Relaxed structures: GeTiO3

Sheets with different numbers of (0001) layers were taken from layered GeTiO3, stacked as in the bulk. Indices refer to the conventional cell of the ordered crystal (R-3). Each sheet stands free in vacuum, and its atoms and in-plane lattice relaxed.

GeTiO3 (R-3), relaxed in LDA (CP2K):
{"group": "R-3", "cell": {"a": 4.927, "c": 18.749}, "sites": [["Ge", "6c", 0, 0, 0.3922], ["O", "18f", 0.0026, 0.6608, 0.5562], ["Ti", "6c", 0, 0, 0.1722]]}

A sheet of GeTiO3 (R-3), 1 layer, relaxed in LDA (CP2K):
10
Lattice="4.9281 0 0 -2.4641 4.2679 0 0 0 17.1017" pbc="T T F"
Ge 2.464 1.423 6.534
O -0.783 1.428 7.496
O 1.619 2.876 7.496
O -0.836 4.232 7.496
Ti 0 0 8.489
Ti 0 2.845 8.613
O 0.783 1.418 9.605
O -1.628 2.881 9.605
O 0.845 4.237 9.605
Ge 2.464 1.423 10.568

A sheet of GeTiO3 (R-3), 2 layers, relaxed in LDA (CP2K):
20
Lattice="4.9274 0 0 -2.4637 4.2673 0 0 0 23.5924" pbc="T T F"
Ge 2.464 1.422 6.654
O -0.783 1.415 7.616
O 1.629 2.882 7.616
O -0.847 4.238 7.616
Ti 0 2.845 8.589
Ti 0 0 8.752
O 0.785 1.431 9.724
O -1.617 2.872 9.724
O 0.832 4.232 9.724
Ge 2.464 1.422 10.692
Ge 0 0 12.901
O -0.832 1.458 13.869
O 1.617 2.818 13.869
O -0.785 4.259 13.869
Ti 2.464 1.422 14.84
Ti 0 2.845 15.004
O 3.247 0.007 15.976
O 0.847 1.452 15.976
O 3.298 2.808 15.976
Ge 0 0 16.939
